Computed properties of Zr3ZnIn2 (P4/mmm)

The starting structure is a calculated one from the Alexandria database (agm005783468).

Method
The geometry is from r2SCAN (our DFT code, 500 eV cutoff) under symmetry constraints. Single-point runs followed with the hybrid HSE06 (our DFT code). Values from PBEsol (our DFT code) and the machine-learned potential MACE-MPA-0 follow a separate relaxation.

Computing times, on virtual CPUs of a shared AMD EPYC server
Method | k-points | One run
r2SCAN (our DFT code) | 11×11×3 | 34 s on 1 CPU
r2SCAN (VASP) | 11×11×3 | not given
PBEsol (our DFT code) | 11×11×3 | 26 s on 1 CPU
OFR2 (VASP) | 11×11×3 | not given
r2SCAN (our DFT code, second run) | 11×11×3 | 18 s on 1 CPU
HSE06 (our DFT code) | 10×10×3 | 47 s on 4 CPUs
HISS (our DFT code) | 10×10×3 | 55 s on 4 CPUs
MACE-MPA-0 | n/a | under 1 s on 1 CPU
One run is the wall time to compute the 6-atom cell from scratch, at fixed geometry with those k-points, plus any analysis of its bands, orbitals and charges, which differs between methods.

HSE06 tends to make a metal's bands too wide and its moments too large, so a GGA is often nearer to measurement. The density of states is a broadened average over interpolated bands, and can be 20% or more from the value at the Fermi level itself.

Properties
Property | Method and value
Formation energy (eV/atom) | r2SCAN gives −0.386, PBEsol gives −0.355, MACE-MPA-0 gives −0.300
Volume per atom (Å³) | r2SCAN gives 20.70, PBEsol gives 20.05, MACE-MPA-0 gives 21.00
Bulk modulus (GPa) | PBEsol gives 107, MACE-MPA-0 gives 96
Density of states at E_F (states/eV per atom) | r2SCAN gives 0.66, HSE06 gives 0.49, PBEsol gives 0.72
Shear modulus (GPa) | PBEsol gives 51, MACE-MPA-0 gives 45
Debye temperature from elasticity (K) | PBEsol gives 312, MACE-MPA-0 gives 294
Highest phonon at Γ (cm⁻¹) | PBEsol gives 196, MACE-MPA-0 gives 178

It has no band gap in r2SCAN, and the states at the Fermi level are mainly Zr d. It has none in HSE06 or HISS either.

Stability
At 0 K, PBEsol finds no imaginary vibration at the zone centre.

Structure
data_Zr3ZnIn2
_symmetry_space_group_name_H-M 'P4/mmm'
_symmetry_Int_Tables_number 123
_cell_length_a 3.12
_cell_length_b 3.12
_cell_length_c 12.758
_cell_angle_alpha 90
_cell_angle_beta 90
_cell_angle_gamma 90
loop_
_atom_site_label
_atom_site_fract_x
_atom_site_fract_y
_atom_site_fract_z
Zn1 0.5 0.5 0.5
Zr1 0 0 0
Zr2 0 0 0.3529
In1 0.5 0.5 0.1751